MnFe3PtPd (Pmm2)

The starting structure is that of FePt (P4/mmm), with 1/3 of the Pt replaced by Mn and 1/3 of the Pt replaced by Pd in one ordered arrangement.

We optimised the atoms and lattice with plane-wave PBEsol in VASP, keeping the symmetry. We then ran the hybrid HSE06 (our DFT code) and TM (VASP) on the result. For comparison we relaxed it with the machine-learned potential PET-OMat-S.

Computing times, on virtual CPUs of a shared AMD EPYC server
Method | k-points | One run
PBEsol (VASP) | 15×11×5 | not given
TM (VASP) | 15×11×5 | not given
r2SCAN (our DFT code) | 15×11×5 | 86 s on 2 CPUs
HSE06 (our DFT code) | 12×9×4 | 2.5 min on 8 CPUs
PET-OMat-S | n/a | under 1 s on 1 CPU
PBEsol+DMFT (w2dynamics) | 16×12×6 | not given
One run is the wall time to compute the 6-atom cell from scratch, at fixed geometry with those k-points, plus any analysis of its bands, orbitals and charges, which differs between methods. DMFT's k-points and times are for primitive cells, which can have fewer atoms, and one run covers its bands and all the iterations of its loop.

The formation energy's elemental references include antiferromagnetic fcc Mn. HSE06 tends to make a metal's bands too wide and its moments too large, so a GGA is often nearer to measurement. TM is Tao and Mo's meta-GGA, which comes from an expansion of the density matrix. The density of states is a broadened average over interpolated bands, and can be 20% or more from the value at the Fermi level itself. Bulk MnFe3PtPd was computed with parallel spins. At its relaxed geometry under PBEsol, the lower of two antiparallel starts ends within 15 meV per magnetic atom, so the true order is left open.

The crystal is orthorhombic (Pmm2). Its primitive cell in fractional coordinates:
a, b, c = 2.612, 3.68, 7.794 Å; α, β, γ = 90°, 90°, 90°
Mn 0.5 0.5 0.167
Fe 0 0 0.0119
Fe 0 0 0.3212
Fe 0 0 0.6659
Pd 0.5 0.5 0.8417
Pt 0.5 0.5 0.4923

Property | Method and value
Formation energy (eV/atom) | PET-OMat-S gives −0.051
Spin moment per atom (μB) | HSE06 gives 2.32, TM gives 2.04
Volume per atom (Å³) | PET-OMat-S gives 12.72
Density of states at E_F (states/eV per atom) | HSE06 gives 0.27, TM gives 0.84

RPA@PBEsol in the program VASP has no result, as its orbitals don't keep the cell's spin state. Dynamical mean-field theory (PBEsol+DMFT in w2dynamics; U = 6.6 eV and J = 0.82 eV on Fe d; U = 6 eV and J = 0.76 eV on Mn d; U = 5.1 eV and J = 0.7 eV on Pd d) describes the paramagnet at 600 K. Such results depend on U and J. The paramagnet is a bad metal, in which d electrons of Mn and Fe scatter too strongly to form quasiparticles, so it has no mass enhancement. It has unscreened d moments of up to 2.6 μB.

At 0 K, PBEsol in our DFT code finds it unstable against strain.